Relaxed structures: In4NPSb2

In In4NPSb2 at 1 GPa, every In atom was replaced by B or Ga. Each began in the structure of In4NPSb2, and the atoms and the lattice relaxed at 1 GPa within its symmetry.

In4NPSb2 (R3m), at 1 GPa, relaxed in PBEsol:
{"group": "R3m", "cell": {"a": 4.166, "c": 42.311}, "sites": [["In", "3a", 0, 0, 0.0006], ["In", "3a", 0, 0, 0.2385], ["In", "3a", 0, 0, 0.4924], ["In", "3a", 0, 0, 0.7647], ["N", "3a", 0, 0, 0.4415], ["P", "3a", 0, 0, 0.1796], ["Sb", "3a", 0, 0, 0.6973], ["Sb", "3a", 0, 0, 0.9354]]}

B4NPSb2 (R3m), at 1 GPa, relaxed in PBEsol:
{"group": "R3m", "cell": {"a": 3.364, "c": 32.617}, "sites": [["B", "3a", 0, 0, 0.0011], ["B", "3a", 0, 0, 0.2387], ["B", "3a", 0, 0, 0.4926], ["B", "3a", 0, 0, 0.7639], ["N", "3a", 0, 0, 0.4451], ["P", "3a", 0, 0, 0.18], ["Sb", "3a", 0, 0, 0.6952], ["Sb", "3a", 0, 0, 0.9333]]}

Ga4NPSb2 (R3m), at 1 GPa, relaxed in PBEsol:
{"group": "R3m", "cell": {"a": 3.906, "c": 39.111}, "sites": [["Ga", "3a", 0, 0, 0.2348], ["Ga", "3a", 0, 0, 0.5078], ["Ga", "3a", 0, 0, 0.7618], ["Ga", "3a", 0, 0, 0.9991], ["N", "3a", 0, 0, 0.5573], ["P", "3a", 0, 0, 0.8208], ["Sb", "3a", 0, 0, 0.0653], ["Sb", "3a", 0, 0, 0.3031]]}
